Relaxed structures: MoCrSi2

Biaxial strain was applied to MoCrSi2 in the (100) plane. Positive strain is tensile. The atoms and the rest of the lattice relaxed, so that the only stress is the imposed one.

MoCrSi2 (P21), -1.6% biaxial strain in the (100) plane, relaxed in r2SCAN (VASP):
{"group": "P2_1", "cell": {"a": 4.646, "b": 4.658, "c": 4.773, "beta": 90.65}, "sites": [["Cr", "2a", 0.3568, 0.6406, 0.6115], ["Mo", "2a", 0.1306, 0.3611, 0.1162], ["Si", "2a", 0.1682, 0.1527, 0.5939], ["Si", "2a", 0.3639, 0.8456, 0.109]]}

MoCrSi2 (P21), -1.6% biaxial strain in the (100) plane, relaxed in PBEsol (VASP):
{"group": "P2_1", "cell": {"a": 4.63, "b": 4.641, "c": 4.759, "beta": 90.65}, "sites": [["Cr", "2a", 0.3574, 0.6414, 0.6118], ["Mo", "2a", 0.1325, 0.3604, 0.1147], ["Si", "2a", 0.1664, 0.153, 0.5939], ["Si", "2a", 0.3623, 0.8453, 0.1083]]}

MoCrSi2 (P21), -0.8% biaxial strain in the (100) plane, relaxed in r2SCAN (VASP):
{"group": "P2_1", "cell": {"a": 4.684, "b": 4.696, "c": 4.746, "beta": 90.69}, "sites": [["Cr", "2a", 0.3562, 0.6392, 0.6117], ["Mo", "2a", 0.1315, 0.363, 0.1161], ["Si", "2a", 0.1702, 0.1508, 0.5941], ["Si", "2a", 0.3625, 0.847, 0.108]]}

MoCrSi2 (P21), -0.8% biaxial strain in the (100) plane, relaxed in PBEsol (VASP):
{"group": "P2_1", "cell": {"a": 4.668, "b": 4.679, "c": 4.731, "beta": 90.68}, "sites": [["Cr", "2a", 0.3568, 0.6399, 0.6121], ["Mo", "2a", 0.1335, 0.3622, 0.1144], ["Si", "2a", 0.168, 0.1511, 0.594], ["Si", "2a", 0.3608, 0.8467, 0.1074]]}

MoCrSi2 (P21), +0.8% biaxial strain in the (100) plane, relaxed in r2SCAN (VASP):
{"group": "P2_1", "cell": {"a": 4.695, "b": 4.772, "c": 4.759, "beta": 90.74}, "sites": [["Cr", "2a", 0.3877, 0.3635, 0.645], ["Mo", "2a", 0.1156, 0.1333, 0.1329], ["Si", "2a", 0.1065, 0.6506, 0.3602], ["Si", "2a", 0.4059, 0.8526, 0.8262]]}

MoCrSi2 (P21), +0.8% biaxial strain in the (100) plane, relaxed in PBEsol (VASP):
{"group": "P2_1", "cell": {"a": 4.68, "b": 4.754, "c": 4.743, "beta": 90.73}, "sites": [["Cr", "2a", 0.3872, 0.3627, 0.6443], ["Mo", "2a", 0.1136, 0.1341, 0.1352], ["Si", "2a", 0.1059, 0.6508, 0.3582], ["Si", "2a", 0.4062, 0.8523, 0.829]]}

MoCrSi2 (P21), +1.6% biaxial strain in the (100) plane, relaxed in r2SCAN (VASP):
{"group": "P2_1", "cell": {"a": 4.669, "b": 4.81, "c": 4.797, "beta": 90.78}, "sites": [["Cr", "2a", 0.3874, 0.3649, 0.6457], ["Mo", "2a", 0.1153, 0.1312, 0.1337], ["Si", "2a", 0.1058, 0.6494, 0.3591], ["Si", "2a", 0.4061, 0.8546, 0.8244]]}

MoCrSi2 (P21), +1.6% biaxial strain in the (100) plane, relaxed in PBEsol (VASP):
{"group": "P2_1", "cell": {"a": 4.654, "b": 4.792, "c": 4.781, "beta": 90.75}, "sites": [["Cr", "2a", 0.3869, 0.3641, 0.645], ["Mo", "2a", 0.1131, 0.1322, 0.136], ["Si", "2a", 0.1053, 0.6496, 0.3571], ["Si", "2a", 0.4064, 0.8541, 0.8275]]}

MoCrSi2 (P21), +1.6% biaxial strain in the (100) plane, other dimensions held, relaxed in r2SCAN (VASP):
{"group": "P2_1", "cell": {"a": 4.721, "b": 4.81, "c": 4.797, "beta": 90.72}, "sites": [["Cr", "2a", 0.387, 0.3643, 0.6442], ["Mo", "2a", 0.116, 0.1325, 0.1325], ["Si", "2a", 0.1062, 0.6507, 0.3599], ["Si", "2a", 0.4061, 0.8525, 0.8262]]}

MoCrSi2 (P21), +1.6% biaxial strain in the (100) plane, other dimensions held, relaxed in PBEsol (VASP):
{"group": "P2_1", "cell": {"a": 4.705, "b": 4.792, "c": 4.781, "beta": 90.72}, "sites": [["Cr", "2a", 0.3866, 0.3635, 0.6436], ["Mo", "2a", 0.1139, 0.1335, 0.1349], ["Si", "2a", 0.1055, 0.6509, 0.3578], ["Si", "2a", 0.4062, 0.8521, 0.8292]]}
